Crystal record: Li3MoO3Cl3 (R3)

Li3MoO3Cl3 was built from Li3MoO3F3 (R3) by replacing F by Cl.

Method
VASP relaxed the cell in HSE06, with PBE PAW potentials (Li_sv, O, Cl, Mo_sv), a 520 eV cutoff, Gaussian smearing of 0.02 eV, 25% exact exchange screened at 0.2 1/Å, and energies, forces and stresses corrected to twice the k-points along each axis by r2SCAN's change. That geometry also served for RPA@r2SCAN (VASP). A copy was also relaxed with r2SCAN (VASP).

Computing times, on virtual CPUs of a shared Intel Xeon server
Method | k-points | One run
HSE06 (VASP) | 3×3×3 | 4.3 min on 6 CPUs
r2SCAN (VASP) | 6×6×6 | 5.3 min on 4 CPUs
TM (VASP) | 6×6×6 | 7.5 min on 2 CPUs
DD-r2SCANH (VASP) | 3×3×3 | 90 s on 6 CPUs
RPA@r2SCAN (VASP) | n/a | 89 min on 16 CPUs
One run is the wall time to compute the 10-atom cell from scratch, at fixed geometry with those k-points, plus any analysis of its bands, orbitals and charges, which differs between methods. One run of DD-r2SCANH (VASP) leaves out the run for its permittivity. Semilocal runs correct the energies, forces and stresses of HSE06 (VASP) for a coarse k-mesh, and a single run's time leaves them out. The RPA's time for a cell covers about twenty starts of its program, on the primitive cell and several k-meshes, which count as one run.

A machine-learned potential finds that this structure, once disturbed, distorts and gains at least 40 meV per atom. The RPA's numerical error is about 5 meV per atom in a crystal with a clear gap and 15 in one without, or at times three times that, so it doesn't resolve smaller differences. The HSE06 k-mesh is coarse, which can put its gap about 0.05 eV off.

Structure
The crystal is trigonal (R3). Its primitive cell in extended XYZ format, in Å:
10
Lattice="2.8838 1.665 5.2524 -2.8838 1.665 5.2524 0 -3.3299 5.2524" pbc="T T T"
Li 0 0 15.408
Li 0 0 12.741
Li 0 0 7.825
O -1.292 1.9 8.819
O 2.292 0.169 8.819
O -1 -2.07 8.819
Cl 0.942 -1.549 6.098
Cl -1.812 -0.042 6.098
Cl 0.87 1.591 6.098
Mo 0 0 4.242

Properties
Band gap (eV): HSE06 gives 4.05, r2SCAN gives 2.90
Formation energy (eV/atom): HSE06 gives −1.806, r2SCAN gives −1.975, RPA@r2SCAN gives −1.892
Volume per atom (Å³): HSE06 gives 15.13, r2SCAN gives 14.77
Harmonic-mean electron mass (m_e): r2SCAN gives 4.675

The hybrid DD-r2SCANH in the program VASP disagrees on the band gap, giving 5.26 eV. Local-orbital WC in the program SIESTA disagrees on the harmonic-mean electron mass, giving 3.384 m_e.

Stability
At 0 K, the machine-learned potential PET-OMAD-S finds it unstable against strain.